Monoclinic RuIrSe4 from first principles

The starting structure is that of IrTe2 (P-3m1), with Te replaced by Se and half of the Ir replaced by Ru in one ordered arrangement.

The geometry is from rVV10 (our DFT code, 420 eV cutoff) under symmetry constraints.

Computing times, on virtual CPUs of a shared Intel Xeon (Granite Rapids) server
Method | k-points | One run
rVV10 (our DFT code) | 7×11×6 | 2.5 min on 2 CPUs
LAK (VASP) | 7×11×6 | not given
One run is the wall time to compute the 6-atom cell from scratch, at fixed geometry with those k-points, plus any analysis of its bands, orbitals and charges, which differs between methods.

A machine-learned potential finds that this structure, once disturbed, distorts and gains at least 78 meV per atom. The density of states is a broadened average over interpolated bands, and can be 20% or more from the value at the Fermi level itself. The geometry comes from the rVV10 functional, which tends to make lattice constants too large, by up to about 3%.

Formation energy (eV/atom): rVV10 gives −0.166
Volume per atom (Å³): rVV10 gives 20.86
Density of states at E_F (states/eV per atom): rVV10 gives 1.06

It has no band gap in rVV10, and the states at the Fermi level are mainly Se p and Ru d.

The crystal is monoclinic (P2/m). Its primitive cell in extended XYZ format, in Å:
6
Lattice="5.2936 0 -0.0007 0 3.6742 0 -0.0001 0 6.4364" pbc="T T T"
Se 3.93 1.837 5.348
Se 1.369 0 4.302
Se 3.925 0 2.133
Se 1.363 1.837 1.088
Ru 0 1.837 3.218
Ir 0 0 0